Relaxed structures from a DFT study of interstitial Fe in Si (Fd-3m)

They can include metastable forms and reference structures, such as a clean host or a free molecule. Learned potentials proposed many of the starting structures, and made any amorphous part.

A periodic cell (FeSi54, charge +2, net moment 4 μB), relaxed in r2SCAN with forces of up to 0.17 eV/Å left:
55
Lattice="8.1665 -8.1665 0 8.1665 0 8.1665 0 -8.1665 8.1665" pbc="T T T"
Si 7.48 -6.131 2.043
Si 4.758 -3.408 2.042
Si 1.998 -0.722 2.018
Si 8.839 -10.216 3.428
Si 6.122 -7.483 3.403
Si 3.405 -4.766 3.402
Si 7.479 -8.841 4.759
Si 4.763 -6.125 4.756
Si 10.191 -6.124 4.769
Si 2.049 -3.41 4.759
Si 7.478 -3.41 4.761
Si 4.764 -0.699 4.769
Si 8.853 -12.917 6.141
Si 6.138 -10.203 6.141
Si 11.556 -10.21 6.139
Si 3.408 -7.482 6.117
Si 8.846 -7.499 6.139
Si 6.119 -4.769 6.116
Si 7.494 -11.561 7.489
Si 10.201 -8.855 7.492
Si 4.761 -8.839 7.474
Si 2.051 -6.128 7.473
Si 7.479 -6.121 7.473
Si 12.928 -6.127 7.509
Si 4.769 -3.409 7.473
Si 10.159 -3.367 7.535
Si 7.522 -0.729 7.535
Si 8.853 -15.628 8.843
Si 6.138 -12.918 8.844
Si 11.558 -12.919 8.835
Si 3.426 -10.202 8.845
Si 6.138 -7.5 8.835
Si 11.556 -7.499 8.847
Si 8.847 -10.21 8.855
Si 14.268 -10.221 8.854
Si 8.834 -4.787 8.853
Si 10.211 -11.566 10.198
Si 7.49 -8.846 10.198
Si 12.937 -8.841 10.209
Si 4.763 -6.128 10.157
Si 10.214 -6.119 10.208
Si 7.505 -3.385 10.199
Si 11.553 -15.671 11.503
Si 14.294 -12.927 11.55
Si 8.85 -12.921 11.551
Si 6.134 -10.206 11.551
Si 11.559 -10.201 11.552
Si 8.854 -7.497 11.551
Si 12.923 -11.531 12.934
Si 10.217 -8.839 12.926
Si 7.525 -6.133 12.934
Fe 12.914 -14.306 12.983
Si 14.351 -15.689 14.323
Si 11.534 -12.868 14.324
Si 8.847 -10.207 14.255

A periodic cell (FeSi54, charge +2, net moment 2 μB), relaxed in r2SCAN with forces of up to 0.11 eV/Å left:
55
Lattice="8.1665 -8.1665 0 8.1665 0 8.1665 0 -8.1665 8.1665" pbc="T T T"
Si 7.478 -6.122 2.041
Si 4.765 -3.412 2.042
Si 2.034 -0.686 2.059
Si 8.844 -10.209 3.414
Si 6.123 -7.484 3.392
Si 3.404 -4.768 3.394
Si 7.479 -8.843 4.762
Si 4.764 -6.126 4.758
Si 10.18 -6.097 4.776
Si 2.046 -3.408 4.76
Si 7.486 -3.402 4.769
Si 4.789 -0.713 4.772
Si 8.851 -12.925 6.121
Si 6.13 -10.207 6.124
Si 11.563 -10.214 6.123
Si 3.404 -7.484 6.112
Si 8.843 -7.494 6.122
Si 6.122 -4.766 6.11
Si 7.492 -11.567 7.48
Si 10.203 -8.853 7.479
Si 4.76 -8.843 7.478
Si 2.046 -6.128 7.479
Si 7.481 -6.121 7.477
Si 12.927 -6.123 7.462
Si 4.768 -3.408 7.48
Si 10.167 -3.36 7.566
Si 7.522 -0.717 7.564
Si 6.127 -12.928 8.819
Si 11.558 -12.92 8.832
Si 8.847 -10.209 8.833
Si 6.137 -7.499 8.83
Si 11.566 -7.492 8.819
Si 8.865 -15.632 8.859
Si 3.424 -10.189 8.86
Si 14.269 -10.225 8.86
Si 8.83 -4.787 8.858
Si 10.203 -11.565 10.194
Si 7.492 -8.853 10.195
Si 12.927 -8.84 10.21
Si 4.765 -6.126 10.165
Si 10.217 -6.129 10.208
Si 7.493 -3.398 10.22
Si 8.842 -12.915 11.545
Si 6.141 -10.216 11.543
Si 11.553 -10.205 11.547
Si 8.853 -7.503 11.545
Si 11.577 -15.648 11.555
Si 14.286 -12.939 11.554
Si 12.906 -11.544 12.941
Si 10.209 -8.847 12.935
Si 7.516 -6.152 12.94
Fe 12.93 -14.286 13.006
Si 14.363 -15.728 14.298
Si 11.492 -12.853 14.304
Si 8.846 -10.206 14.279

A periodic cell (FeSi54, charge +4), relaxed in r2SCAN with forces of up to 0.15 eV/Å left:
55
Lattice="8.1665 -8.1665 0 8.1665 0 8.1665 0 -8.1665 8.1665" pbc="T T T"
Si 7.476 -6.128 2.044
Si 4.758 -3.413 2.044
Si 2.02 -0.708 2.033
Si 8.848 -10.208 3.426
Si 6.122 -7.484 3.383
Si 3.405 -4.768 3.386
Si 7.478 -8.836 4.771
Si 4.764 -6.127 4.769
Si 10.211 -6.133 4.786
Si 2.049 -3.413 4.772
Si 7.479 -3.408 4.774
Si 4.757 -0.678 4.791
Si 8.849 -12.914 6.139
Si 6.143 -10.208 6.134
Si 11.551 -10.212 6.137
Si 3.409 -7.48 6.113
Si 8.845 -7.501 6.139
Si 6.117 -4.772 6.111
Si 7.502 -11.554 7.496
Si 10.191 -8.863 7.498
Si 4.762 -8.84 7.488
Si 2.053 -6.127 7.491
Si 7.473 -6.122 7.491
Si 12.929 -6.128 7.455
Si 4.767 -3.413 7.488
Si 10.169 -3.371 7.544
Si 7.522 -0.716 7.543
Si 8.86 -15.63 8.843
Si 6.137 -12.918 8.808
Si 11.558 -12.917 8.848
Si 3.425 -10.2 8.838
Si 8.845 -10.208 8.846
Si 14.268 -10.219 8.84
Si 6.136 -7.499 8.849
Si 11.558 -7.495 8.809
Si 8.834 -4.789 8.845
Si 10.202 -11.561 10.199
Si 7.494 -8.853 10.202
Si 12.934 -8.837 10.207
Si 4.76 -6.127 10.208
Si 10.218 -6.125 10.211
Si 7.506 -3.38 10.202
Si 11.551 -15.672 11.526
Si 8.859 -12.915 11.538
Si 14.308 -12.918 11.529
Si 6.136 -10.196 11.537
Si 11.559 -10.219 11.535
Si 8.837 -7.5 11.54
Si 10.216 -8.845 12.941
Fe 12.93 -14.284 12.958
Si 12.929 -11.571 12.956
Si 7.487 -6.125 12.958
Si 14.345 -15.707 14.299
Si 11.514 -12.872 14.297
Si 8.847 -10.209 14.255

A periodic cell (FeSi54, charge +4, net moment 4 μB), relaxed in r2SCAN:
55
Lattice="8.1665 -8.1665 0 8.1665 0 8.1665 0 -8.1665 8.1665" pbc="T T T"
Si 7.478 -6.125 2.049
Si 4.764 -3.412 2.049
Si 1.999 -0.722 2.03
Si 8.842 -10.213 3.422
Si 6.12 -7.479 3.387
Si 3.408 -4.768 3.387
Si 7.477 -8.837 4.77
Si 4.764 -6.125 4.778
Si 10.178 -6.117 4.777
Si 2.052 -3.411 4.771
Si 7.482 -3.408 4.776
Si 4.772 -0.712 4.774
Si 8.854 -12.919 6.125
Si 6.136 -10.2 6.125
Si 11.56 -10.211 6.126
Si 3.404 -7.486 6.106
Si 8.842 -7.496 6.127
Si 6.123 -4.764 6.108
Si 7.49 -11.565 7.496
Si 10.204 -8.852 7.499
Si 4.76 -8.844 7.491
Si 2.048 -6.128 7.49
Si 7.481 -6.12 7.492
Si 12.929 -6.127 7.485
Si 4.769 -3.405 7.492
Si 10.155 -3.361 7.55
Si 7.53 -0.733 7.551
Si 8.854 -15.628 8.843
Si 6.134 -12.922 8.826
Si 11.556 -12.916 8.822
Si 3.425 -10.203 8.844
Si 8.846 -10.209 8.829
Si 6.138 -7.501 8.822
Si 11.56 -7.495 8.826
Si 8.836 -4.788 8.85
Si 14.269 -10.219 8.852
Si 10.204 -11.562 10.208
Si 7.492 -8.852 10.209
Si 12.931 -8.835 10.216
Si 4.763 -6.126 10.17
Si 10.219 -6.125 10.217
Si 7.511 -3.381 10.208
Si 11.553 -15.671 11.507
Si 8.843 -12.913 11.543
Si 14.297 -12.922 11.537
Si 6.141 -10.214 11.542
Si 11.553 -10.198 11.538
Si 8.856 -7.505 11.539
Si 12.92 -11.525 12.94
Si 10.213 -8.843 12.942
Si 7.526 -6.137 12.942
Fe 12.911 -14.311 12.988
Si 14.368 -15.714 14.308
Si 11.514 -12.851 14.307
Si 8.847 -10.209 14.26

A periodic cell (FeSi54, net moment 2 μB), relaxed in r2SCAN with forces of up to 0.15 eV/Å left:
55
Lattice="8.1665 -8.1665 0 8.1665 0 8.1665 0 -8.1665 8.1665" pbc="T T T"
Si 7.487 -6.12 2.044
Si 4.771 -3.403 2.043
Si 2.031 -0.694 2.025
Si 8.846 -10.21 3.413
Si 6.124 -7.487 3.407
Si 3.404 -4.764 3.407
Si 7.485 -8.847 4.766
Si 4.764 -6.125 4.763
Si 10.215 -6.116 4.753
Si 2.042 -3.405 4.765
Si 7.484 -3.402 4.755
Si 4.771 -0.667 4.754
Si 8.838 -12.934 6.127
Si 6.121 -10.22 6.126
Si 11.573 -10.198 6.123
Si 3.402 -7.488 6.127
Si 8.857 -7.484 6.126
Si 6.125 -4.763 6.127
Si 7.486 -11.569 7.48
Si 4.768 -8.846 7.48
Si 10.21 -8.847 7.48
Si 2.044 -6.122 7.481
Si 7.483 -6.131 7.48
Si 12.931 -6.122 7.491
Si 4.758 -3.405 7.479
Si 10.192 -3.39 7.499
Si 7.498 -0.695 7.5
Si 6.131 -12.927 8.847
Si 3.416 -10.211 8.85
Si 8.848 -10.208 8.841
Si 14.276 -10.21 8.85
Si 11.566 -7.49 8.847
Si 8.848 -15.641 8.852
Si 11.567 -12.93 8.857
Si 6.125 -7.489 8.858
Si 8.845 -4.78 8.851
Si 10.205 -11.565 10.195
Si 7.49 -8.852 10.195
Si 12.924 -8.849 10.21
Si 4.763 -6.125 10.207
Si 10.209 -6.131 10.21
Si 7.495 -3.394 10.191
Si 11.548 -15.668 11.55
Si 8.857 -12.922 11.568
Si 14.309 -12.917 11.552
Si 6.129 -10.195 11.569
Si 11.564 -10.223 11.571
Si 8.836 -7.494 11.569
Fe 12.928 -14.282 12.905
Si 12.925 -11.582 12.922
Si 10.209 -8.849 12.922
Si 7.479 -6.134 12.922
Si 14.309 -15.67 14.329
Si 11.548 -12.913 14.329
Si 8.845 -10.208 14.283

A periodic cell (FeSi54, net moment 4 μB), relaxed in r2SCAN with forces of up to 0.10 eV/Å left:
55
Lattice="8.1665 -8.1665 0 8.1665 0 8.1665 0 -8.1665 8.1665" pbc="T T T"
Si 7.481 -6.126 2.025
Si 4.763 -3.407 2.026
Si 2.034 -0.686 2.044
Si 8.846 -10.209 3.421
Si 6.123 -7.485 3.394
Si 3.404 -4.767 3.394
Si 7.482 -8.846 4.758
Si 4.765 -6.125 4.75
Si 10.189 -6.095 4.77
Si 2.044 -3.407 4.757
Si 7.491 -3.4 4.76
Si 4.794 -0.706 4.769
Si 8.849 -12.932 6.128
Si 6.122 -10.207 6.129
Si 11.569 -10.214 6.129
Si 3.404 -7.485 6.121
Si 8.844 -7.487 6.127
Si 6.125 -4.764 6.12
Si 12.927 -6.125 7.429
Si 7.484 -11.57 7.475
Si 4.76 -8.845 7.479
Si 10.209 -8.848 7.474
Si 2.043 -6.128 7.477
Si 7.486 -6.123 7.477
Si 4.767 -3.404 7.479
Si 10.156 -3.346 7.545
Si 7.536 -0.731 7.543
Si 6.116 -12.939 8.825
Si 11.563 -12.925 8.843
Si 8.847 -10.209 8.84
Si 6.132 -7.492 8.843
Si 11.575 -7.481 8.827
Si 8.861 -15.643 8.861
Si 3.412 -10.192 8.864
Si 14.279 -10.222 8.863
Si 8.833 -4.776 8.861
Si 10.203 -11.564 10.196
Si 7.492 -8.854 10.196
Si 12.929 -8.844 10.193
Si 4.763 -6.127 10.171
Si 10.213 -6.126 10.191
Si 7.492 -3.397 10.209
Si 11.568 -15.658 11.57
Si 8.84 -12.922 11.558
Si 14.294 -12.93 11.567
Si 6.136 -10.219 11.559
Si 11.557 -10.201 11.561
Si 8.854 -7.497 11.558
Si 12.899 -11.549 12.937
Si 10.206 -8.849 12.927
Si 7.509 -6.157 12.936
Fe 12.932 -14.286 12.975
Si 14.355 -15.72 14.322
Si 11.498 -12.864 14.326
Si 8.847 -10.205 14.294

A periodic cell (FeSi54, charge -2), relaxed in r2SCAN with forces of up to 0.21 eV/Å left:
55
Lattice="8.1665 -8.1665 0 8.1665 0 8.1665 0 -8.1665 8.1665" pbc="T T T"
Si 7.493 -6.111 2.026
Si 4.773 -3.386 2.018
Si 2.082 -0.624 2.038
Si 8.866 -10.185 3.377
Si 6.127 -7.498 3.381
Si 3.414 -4.755 3.393
Si 4.776 -6.127 4.748
Si 10.161 -6.096 4.741
Si 2.053 -3.381 4.748
Si 7.475 -3.383 4.744
Si 4.751 -0.614 4.729
Si 7.504 -8.838 4.759
Si 8.863 -12.918 6.127
Si 6.148 -10.191 6.14
Si 11.592 -10.185 6.118
Si 3.409 -7.491 6.122
Si 8.868 -7.474 6.121
Si 6.129 -4.76 6.132
Si 12.92 -6.095 7.436
Si 10.231 -3.4 7.435
Si 7.515 -11.553 7.486
Si 4.781 -8.833 7.476
Si 10.221 -8.84 7.47
Si 2.077 -6.097 7.491
Si 7.502 -6.122 7.473
Si 4.749 -3.414 7.496
Si 7.491 -0.669 7.48
Si 8.863 -15.632 8.837
Si 6.127 -12.924 8.825
Si 3.403 -10.194 8.831
Si 14.298 -10.211 8.84
Si 6.152 -7.486 8.848
Si 11.588 -7.476 8.831
Si 8.862 -4.745 8.827
Si 11.589 -12.936 8.902
Si 8.881 -10.203 8.863
Si 4.841 -6.115 10.131
Si 10.189 -11.583 10.16
Si 12.908 -8.884 10.203
Si 7.51 -8.842 10.203
Si 10.216 -6.117 10.184
Si 7.481 -3.411 10.206
Si 11.584 -15.538 11.559
Fe 11.641 -12.95 11.61
Si 8.846 -12.908 11.568
Si 14.269 -12.928 11.583
Si 11.573 -10.284 11.58
Si 6.113 -10.172 11.563
Si 8.863 -7.48 11.57
Si 12.998 -11.526 12.934
Si 10.231 -8.874 12.902
Si 7.489 -6.107 12.913
Si 11.579 -12.912 14.21
Si 14.302 -15.637 14.289
Si 8.845 -10.199 14.283

A periodic cell (FeSi54, charge -1, net moment 1 μB), relaxed in r2SCAN with forces of up to 0.11 eV/Å left:
55
Lattice="8.1665 -8.1665 0 8.1665 0 8.1665 0 -8.1665 8.1665" pbc="T T T"
Si 7.496 -6.117 2.016
Si 4.777 -3.391 2.032
Si 2.055 -0.661 2.016
Si 8.862 -10.193 3.39
Si 6.134 -7.477 3.391
Si 3.415 -4.752 3.404
Si 7.499 -8.835 4.743
Si 4.772 -0.661 4.75
Si 4.778 -6.117 4.751
Si 10.189 -6.137 4.751
Si 2.051 -3.388 4.751
Si 7.497 -3.393 4.752
Si 8.858 -12.914 6.126
Si 6.151 -10.183 6.137
Si 11.576 -10.192 6.123
Si 3.42 -7.48 6.124
Si 8.847 -7.487 6.136
Si 6.137 -4.759 6.127
Si 7.504 -11.557 7.478
Si 4.777 -8.832 7.477
Si 10.22 -8.838 7.476
Si 2.06 -6.108 7.471
Si 7.494 -6.115 7.478
Si 12.939 -6.112 7.459
Si 4.766 -3.399 7.471
Si 10.223 -3.393 7.46
Si 7.497 -0.671 7.471
Si 8.86 -15.637 8.831
Si 6.13 -12.915 8.836
Si 3.419 -10.201 8.839
Si 14.297 -10.202 8.832
Si 11.578 -7.471 8.838
Si 8.864 -4.755 8.837
Si 11.578 -12.922 8.851
Si 8.845 -10.18 8.852
Si 6.153 -7.491 8.852
Si 10.205 -11.555 10.148
Si 4.791 -6.119 10.145
Si 7.499 -8.836 10.201
Si 12.941 -8.842 10.185
Si 10.22 -6.113 10.199
Si 7.497 -3.388 10.184
Si 11.585 -15.635 11.556
Si 8.848 -12.917 11.556
Fe 11.596 -12.934 11.618
Si 14.309 -12.923 11.559
Si 6.136 -10.193 11.567
Si 11.575 -10.202 11.557
Si 8.86 -7.478 11.567
Si 12.974 -11.531 12.921
Si 10.222 -8.844 12.919
Si 7.497 -6.113 12.919
Si 14.305 -15.643 14.284
Si 11.58 -12.92 14.262
Si 8.855 -10.197 14.284

A periodic cell (FeSi54, charge +1, net moment 3 μB), relaxed in r2SCAN with forces of up to 0.10 eV/Å left:
55
Lattice="8.1665 -8.1665 0 8.1665 0 8.1665 0 -8.1665 8.1665" pbc="T T T"
Si 7.478 -6.124 2.036
Si 4.765 -3.411 2.036
Si 2.029 -0.69 2.042
Si 8.846 -10.209 3.42
Si 6.121 -7.483 3.4
Si 3.406 -4.768 3.4
Si 7.479 -8.842 4.755
Si 4.764 -6.125 4.755
Si 10.18 -6.105 4.768
Si 2.047 -3.409 4.754
Si 7.486 -3.403 4.762
Si 4.782 -0.708 4.767
Si 8.852 -12.923 6.131
Si 6.132 -10.205 6.131
Si 11.561 -10.215 6.131
Si 3.405 -7.484 6.119
Si 8.841 -7.496 6.131
Si 6.122 -4.766 6.118
Si 7.489 -11.567 7.476
Si 10.204 -8.852 7.476
Si 4.76 -8.843 7.476
Si 2.047 -6.128 7.475
Si 7.48 -6.122 7.474
Si 12.929 -6.125 7.461
Si 4.767 -3.408 7.476
Si 10.174 -3.368 7.547
Si 7.519 -0.715 7.546
Si 6.128 -12.927 8.83
Si 11.558 -12.919 8.841
Si 8.846 -10.209 8.84
Si 6.137 -7.499 8.84
Si 11.565 -7.491 8.831
Si 8.86 -15.632 8.861
Si 3.422 -10.194 8.863
Si 14.271 -10.222 8.862
Si 8.834 -4.785 8.86
Si 10.202 -11.563 10.194
Si 7.492 -8.853 10.194
Si 12.928 -8.841 10.204
Si 4.764 -6.126 10.167
Si 10.216 -6.127 10.204
Si 7.498 -3.393 10.205
Si 11.566 -15.656 11.557
Si 8.842 -12.916 11.554
Si 14.294 -12.929 11.557
Si 6.138 -10.214 11.555
Si 11.556 -10.206 11.556
Si 8.852 -7.501 11.555
Si 12.913 -11.545 12.934
Si 10.21 -8.847 12.929
Si 7.513 -6.144 12.934
Fe 12.932 -14.289 12.974
Si 14.355 -15.718 14.31
Si 11.503 -12.866 14.311
Si 8.847 -10.208 14.284

A periodic cell (FeSi54, charge +3, net moment 5 μB), relaxed in r2SCAN:
55
Lattice="8.1665 -8.1665 0 8.1665 0 8.1665 0 -8.1665 8.1665" pbc="T T T"
Si 7.479 -6.126 2.044
Si 4.763 -3.412 2.044
Si 1.997 -0.724 2.018
Si 8.842 -10.213 3.427
Si 6.12 -7.479 3.395
Si 3.408 -4.769 3.394
Si 7.478 -8.838 4.763
Si 4.764 -6.124 4.772
Si 10.18 -6.121 4.77
Si 2.051 -3.41 4.764
Si 7.482 -3.408 4.769
Si 4.768 -0.711 4.768
Si 8.856 -12.919 6.133
Si 6.137 -10.198 6.133
Si 11.559 -10.213 6.135
Si 3.404 -7.485 6.113
Si 8.841 -7.496 6.135
Si 6.123 -4.765 6.115
Si 7.491 -11.564 7.49
Si 10.203 -8.852 7.493
Si 4.759 -8.843 7.486
Si 2.048 -6.129 7.486
Si 7.48 -6.12 7.486
Si 12.93 -6.127 7.484
Si 4.77 -3.406 7.487
Si 10.158 -3.365 7.537
Si 7.527 -0.729 7.538
Si 8.852 -15.629 8.848
Si 6.136 -12.92 8.836
Si 11.556 -12.916 8.829
Si 3.424 -10.206 8.848
Si 8.846 -10.209 8.837
Si 6.137 -7.501 8.829
Si 11.559 -7.497 8.836
Si 14.27 -10.217 8.856
Si 8.839 -4.788 8.855
Si 10.205 -11.563 10.204
Si 7.491 -8.852 10.204
Si 12.932 -8.836 10.211
Si 4.763 -6.126 10.168
Si 10.218 -6.125 10.212
Si 7.514 -3.377 10.196
Si 11.549 -15.676 11.512
Si 14.302 -12.917 11.54
Si 11.554 -10.199 11.547
Si 8.854 -7.504 11.548
Si 8.844 -12.914 11.551
Si 6.141 -10.213 11.551
Si 12.925 -11.527 12.934
Si 10.213 -8.843 12.935
Si 7.524 -6.133 12.937
Fe 12.912 -14.31 12.972
Si 14.36 -15.707 14.316
Si 11.522 -12.858 14.315
Si 8.847 -10.209 14.266

A periodic cell (FeSi54, charge +3, net moment 3 μB), relaxed in r2SCAN with forces of up to 0.17 eV/Å left:
55
Lattice="8.1665 -8.1665 0 8.1665 0 8.1665 0 -8.1665 8.1665" pbc="T T T"
Si 7.48 -6.128 2.048
Si 4.76 -3.408 2.048
Si 2.002 -0.719 2.031
Si 8.838 -10.217 3.422
Si 6.123 -7.483 3.394
Si 3.405 -4.766 3.394
Si 7.479 -8.84 4.765
Si 4.763 -6.125 4.761
Si 10.191 -6.119 4.776
Si 2.05 -3.409 4.766
Si 7.478 -3.41 4.767
Si 4.77 -0.698 4.775
Si 8.851 -12.917 6.132
Si 6.138 -10.205 6.132
Si 11.557 -10.207 6.13
Si 3.407 -7.482 6.11
Si 8.848 -7.499 6.13
Si 6.12 -4.769 6.108
Si 7.495 -11.561 7.493
Si 10.2 -8.855 7.497
Si 4.762 -8.84 7.479
Si 2.05 -6.127 7.478
Si 7.48 -6.121 7.477
Si 12.928 -6.127 7.51
Si 4.769 -3.408 7.477
Si 10.156 -3.363 7.549
Si 7.526 -0.733 7.549
Si 8.855 -15.627 8.84
Si 6.136 -12.919 8.833
Si 11.557 -12.917 8.826
Si 3.427 -10.2 8.841
Si 8.847 -10.21 8.848
Si 14.267 -10.224 8.85
Si 6.139 -7.499 8.826
Si 11.557 -7.499 8.836
Si 8.831 -4.788 8.849
Si 10.21 -11.566 10.203
Si 7.491 -8.846 10.202
Si 12.935 -8.84 10.215
Si 4.764 -6.127 10.157
Si 10.216 -6.121 10.214
Si 7.5 -3.39 10.212
Si 11.559 -15.664 11.497
Si 8.849 -12.919 11.544
Si 14.287 -12.934 11.549
Si 6.136 -10.206 11.544
Si 11.556 -10.199 11.544
Si 8.855 -7.498 11.542
Si 12.918 -11.529 12.939
Si 10.216 -8.839 12.932
Si 7.527 -6.138 12.94
Fe 12.909 -14.314 13.006
Si 14.361 -15.696 14.316
Si 11.528 -12.859 14.317
Si 8.847 -10.208 14.251

A periodic cell (FeSi128, charge +2, net moment 4 μB), relaxed in r2SCAN with forces of up to 0.13 eV/Å left:
129
Lattice="10.8887 -10.8887 0 10.8887 0 10.8887 0 -10.8887 10.8887" pbc="T T T"
Si 10.208 -8.847 2.048
Si 7.486 -6.125 2.047
Si 4.756 -3.404 2.038
Si 2.04 -0.687 2.038
Si 11.566 -12.927 3.402
Si 8.847 -10.207 3.403
Si 6.126 -7.486 3.402
Si 3.405 -4.766 3.401
Si 4.711 -0.732 4.729
Si 10.209 -11.567 4.766
Si 7.487 -8.846 4.763
Si 12.928 -8.848 4.766
Si 4.766 -6.124 4.765
Si 10.206 -6.126 4.765
Si 2.037 -3.408 4.757
Si 7.485 -3.406 4.765
Si 11.572 -15.65 6.133
Si 8.848 -12.928 6.123
Si 14.274 -12.947 6.14
Si 6.127 -10.206 6.122
Si 11.57 -10.208 6.125
Si 3.405 -7.484 6.123
Si 8.846 -7.487 6.123
Si 6.124 -4.763 6.124
Si 10.211 -14.284 7.484
Si 7.488 -11.567 7.482
Si 12.926 -11.567 7.488
Si 15.652 -8.851 7.485
Si 4.766 -8.845 7.481
Si 10.208 -8.847 7.482
Si 2.049 -6.122 7.484
Si 7.486 -6.125 7.481
Si 12.928 -6.13 7.483
Si 4.766 -3.407 7.488
Si 10.203 -3.405 7.483
Si 7.481 -0.687 7.482
Si 6.128 -12.926 8.841
Si 3.408 -10.205 8.841
Si 8.846 -10.206 8.84
Si 6.128 -7.487 8.84
Si 11.567 -7.488 8.841
Si 8.845 -4.766 8.84
Si 11.576 -18.359 8.858
Si 14.296 -15.656 8.854
Si 8.864 -15.646 8.857
Si 11.567 -12.926 8.854
Si 17.005 -12.924 8.855
Si 14.299 -10.217 8.854
Si 10.221 -17.002 10.217
Si 7.487 -14.285 10.202
Si 12.932 -14.29 10.205
Si 4.768 -11.566 10.203
Si 10.202 -11.564 10.207
Si 15.644 -11.579 10.22
Si 2.049 -8.847 10.203
Si 7.487 -8.846 10.202
Si 12.926 -8.847 10.201
Si 18.375 -8.844 10.238
Si 4.769 -6.131 10.207
Si 10.207 -6.126 10.202
Si 7.487 -3.408 10.202
Si 12.93 -3.401 10.213
Si 15.603 -6.092 10.253
Si 10.239 -0.726 10.251
Si 11.576 -21.081 11.57
Si 8.86 -18.362 11.568
Si 14.293 -18.374 11.567
Si 17.011 -15.653 11.564
Si 6.14 -15.645 11.571
Si 11.579 -15.643 11.577
Si 3.407 -12.925 11.559
Si 8.847 -12.93 11.567
Si 14.284 -12.939 11.578
Si 19.719 -12.945 11.579
Si 6.127 -10.206 11.562
Si 11.568 -10.211 11.564
Si 17.004 -10.218 11.568
Si 8.846 -7.487 11.561
Si 14.275 -7.502 11.581
Si 11.565 -4.767 11.56
Si 12.933 -17.016 12.929
Si 10.206 -14.289 12.929
Si 15.658 -14.292 12.929
Si 7.485 -11.566 12.923
Si 12.93 -11.564 12.928
Si 18.375 -11.568 12.937
Si 4.768 -8.848 12.924
Si 10.21 -8.843 12.921
Si 15.654 -8.847 12.937
Si 7.49 -6.124 12.922
Si 12.925 -6.118 12.934
Si 10.215 -3.408 12.934
Si 14.282 -21.083 14.278
Si 11.571 -18.369 14.292
Si 17.004 -18.36 14.28
Si 8.851 -15.651 14.29
Si 19.728 -15.65 14.286
Si 14.286 -15.645 14.283
Si 6.137 -12.939 14.279
Si 11.578 -12.936 14.282
Si 17.009 -12.928 14.292
Si 8.863 -10.219 14.279
Si 14.294 -10.213 14.292
Si 11.57 -7.494 14.287
Si 15.649 -17.003 15.641
Si 18.379 -14.284 15.649
Si 10.22 -11.574 15.641
Si 7.481 -8.855 15.61
Si 12.938 -8.843 15.649
Si 10.227 -6.106 15.639
Si 12.932 -14.291 15.654
Si 15.655 -11.567 15.656
Si 16.983 -21.132 16.932
Si 14.303 -18.369 17.001
Si 19.746 -18.365 16.998
Si 11.569 -15.653 17.006
Si 17.007 -15.646 16.996
Si 8.853 -12.921 16.999
Si 14.292 -12.93 17.011
Si 11.576 -10.215 16.995
Fe 18.344 -19.764 18.415
Si 18.369 -16.976 18.381
Si 15.658 -14.286 18.372
Si 12.936 -11.564 18.372
Si 10.249 -8.851 18.379
Si 14.283 -15.644 19.715
Si 11.575 -12.936 19.715
Si 19.791 -21.118 19.77
Si 16.991 -18.313 19.777
